Relaxed structures: Al2B2P3Sb

In Al2B2P3Sb, every Al atom was replaced by Ga or In. Each began in the structure of Al2B2P3Sb, and the atoms and the lattice relaxed within its symmetry.

Al2B2P3Sb (R3m), relaxed in BLYP (SIESTA):
{"group": "R3m", "cell": {"a": 3.769, "c": 37.29}, "sites": [["Al", "3a", 0, 0, 0.2434], ["Al", "3a", 0, 0, 0.9988], ["B", "3a", 0, 0, 0.4987], ["B", "3a", 0, 0, 0.7613], ["P", "3a", 0, 0, 0.3081], ["P", "3a", 0, 0, 0.5528], ["P", "3a", 0, 0, 0.8145], ["Sb", "3a", 0, 0, 0.0724]]}

Ga2B2P3Sb (R3m), relaxed in BLYP (SIESTA):
{"group": "R3m", "cell": {"a": 3.777, "c": 37.151}, "sites": [["B", "3a", 0, 0, 0.4988], ["B", "3a", 0, 0, 0.761], ["Ga", "3a", 0, 0, 0.2433], ["Ga", "3a", 0, 0, 0.9991], ["P", "3a", 0, 0, 0.3083], ["P", "3a", 0, 0, 0.5526], ["P", "3a", 0, 0, 0.8146], ["Sb", "3a", 0, 0, 0.0724]]}

In2B2P3Sb (R3m), relaxed in BLYP (SIESTA):
{"group": "R3m", "cell": {"a": 3.954, "c": 39.223}, "sites": [["B", "3a", 0, 0, 0.4971], ["B", "3a", 0, 0, 0.763], ["In", "3a", 0, 0, 0.0024], ["In", "3a", 0, 0, 0.2419], ["P", "3a", 0, 0, 0.3079], ["P", "3a", 0, 0, 0.5476], ["P", "3a", 0, 0, 0.8137], ["Sb", "3a", 0, 0, 0.0764]]}

Ga2B2P3Sb (R3m), held on the lattice of Al2B2P3Sb, relaxed in BLYP (SIESTA):
{"group": "R3m", "cell": {"a": 3.77, "c": 37.285}, "sites": [["B", "3a", 0, 0, 0.4988], ["B", "3a", 0, 0, 0.7611], ["Ga", "3a", 0, 0, 0.2433], ["Ga", "3a", 0, 0, 0.9991], ["P", "3a", 0, 0, 0.3082], ["P", "3a", 0, 0, 0.5525], ["P", "3a", 0, 0, 0.8145], ["Sb", "3a", 0, 0, 0.0724]]}
